Relaxed structures: Si3N4

One point defect at a time was put into Si3N4: N vacancy (site 2 of 4); H interstitial. The perfect cell has 28 atoms. Its lattice was held, and the atoms relaxed.

A neutral H interstitial in Si3N4 (P31c), 28-atom cell, relaxed in PBEsol (Quantum ESPRESSO):
29
Lattice="0 0 5.6357 7.7746 0 0 -3.8873 6.733 0" pbc="T T T"
Si 3.613 5.006 0.001
N -3.85 6.693 0.03
N 0.08 4.461 0.901
Si -1.484 3.792 1.083
Si 1.43 3.392 1.193
Si 0.268 6.17 1.156
N -1.176 2.116 1.378
N -1.386 6.667 1.378
N 2.743 4.532 1.453
H 4.381 4.236 2.199
N -2.388 4.361 2.588
N 1.211 2.562 2.711
N 1.063 6.43 2.677
Si -0.289 1.684 2.819
Si -2.258 6.181 2.797
Si 2.565 5.612 2.858
N 3.892 6.715 2.852
N 3.91 2.215 3.675
Si 4.144 0.517 3.973
Si 2.328 2.864 4.006
Si 5.271 3.219 4.013
N -1.199 2.118 4.219
N 2.674 4.557 4.237
N -1.384 6.683 4.193
N 4.958 0.261 5.496
N 1.727 2.272 5.533
N 5.109 4.106 5.49
Si 1.664 0.531 5.623
Si 6.493 1.063 5.63
